Relaxed structures: TiSi

A uniaxial stress strained TiSi along [100]. Positive strain is tensile. The atoms and the rest of the lattice relaxed, so that the only stress is the imposed one.

TiSi (Pnma), -1.2% uniaxial strain along [100], relaxed in LDA (VASP):
{"group": "Pnma", "cell": {"a": 6.333, "b": 3.612, "c": 4.941}, "sites": [["Si", "4c", 0.0446, 0.25, 0.6464], ["Ti", "4c", 0.175, 0.25, 0.1297]]}

TiSi (Pnma), -2.4% uniaxial strain along [100], relaxed in LDA (VASP):
{"group": "Pnma", "cell": {"a": 6.256, "b": 3.629, "c": 4.951}, "sites": [["Si", "4c", 0.045, 0.25, 0.6456], ["Ti", "4c", 0.1736, 0.25, 0.1297]]}

TiSi (Pnma), -3.6% uniaxial strain along [100], relaxed in LDA (VASP):
{"group": "Pnma", "cell": {"a": 6.179, "b": 3.646, "c": 4.962}, "sites": [["Si", "4c", 0.0455, 0.25, 0.6447], ["Ti", "4c", 0.1721, 0.25, 0.1297]]}

TiSi (Pnma), -3.6% uniaxial strain along [100], other dimensions held, relaxed in LDA (VASP):
{"group": "Pnma", "cell": {"a": 6.179, "b": 3.596, "c": 4.93}, "sites": [["Si", "4c", 0.0455, 0.25, 0.6452], ["Ti", "4c", 0.1726, 0.25, 0.1292]]}
